Computed properties of AgCu3Au3In (P-6m2)

AgCu3Au3In was built from AgCu6In (P-6m2) by making a 1 + 1 superlattice of Cu and Au (0001) planes.

How was it computed?
The geometry is from r2SCAN (VASP, 500 eV cutoff) under symmetry constraints. Single-point runs followed with the hybrid HSE06 (VASP). Values from PBEsol (VASP) and the machine-learned potential PET-MAD-S 1.6 follow a separate relaxation.

Computing times, on virtual CPUs of a shared Intel Xeon server
Method | k-points | One run
r2SCAN (VASP) | 9×8×8 | not given
r2SCAN (GPAW) | 9×8×8 | 2.1 min on 8 CPUs
PBEsol (VASP) | 9×8×8 | not given
r2SCAN+D3(BJ) (VASP) | 9×8×8 | not given
TM (VASP) | 9×8×8 | not given
HSE06 (VASP) | 8×8×8 | not given
PET-MAD-S 1.6 | n/a | under 1 s on 1 CPU
One run is the wall time to compute the 8-atom cell from scratch, at fixed geometry with those k-points, plus any analysis of its bands, orbitals and charges, which differs between methods. HSE06 (VASP) takes its exact exchange from every second k-point along each axis.

HSE06 tends to make a metal's bands too wide and its moments too large, so a GGA is often nearer to measurement. The density of states is a broadened average over interpolated bands, and can be 20% or more from the value at the Fermi level itself. A review of the runs doubts the density of states from PBEsol (VASP), r2SCAN (VASP), r2SCAN+D3(BJ) (VASP), TM (VASP) and HSE06 (VASP), as the k-mesh, or the interpolation on it, may be too coarse.

Where are the atoms?
The crystal is hexagonal (P-6m2). Its primitive cell in extended XYZ format, in Å:
8
Lattice="0 0 -4.4714 2.8697 -4.9705 0 -5.7394 0 0" pbc="T T T"
Au 0 -4.923 0
Au -1.394 -2.509 0
Au 1.394 -2.509 0
Cu 0 -1.685 -2.236
Cu 1.41 -4.128 -2.236
Cu -1.41 -4.128 -2.236
Ag 0 0 0
In -2.87 -1.657 -2.236

What does the calculation predict?
Method | Formation energy (eV/atom) | Volume per atom (Å³) | Bulk modulus (GPa) | Density of states within 0.4 eV of E_F (states/eV per atom)
r2SCAN | −0.008 | 15.95 | n/a | 0.25
HSE06 | n/a | n/a | n/a | 0.20
PBEsol | −0.012 | 15.52 | n/a | 0.26
PET-MAD-S 1.6 | 0.027 | 15.99 | 112 | n/a

It has no band gap in r2SCAN. It has none in HSE06 either. With 12×11×11 k-points in place of 9×8×8, r2SCAN gives a density of states within 0.4 eV of E_F of 0.27 states/eV per atom.

What is known of its stability?
At 0 K, PET-MAD-S 1.6 finds no imaginary vibration in a supercell of 64 atoms.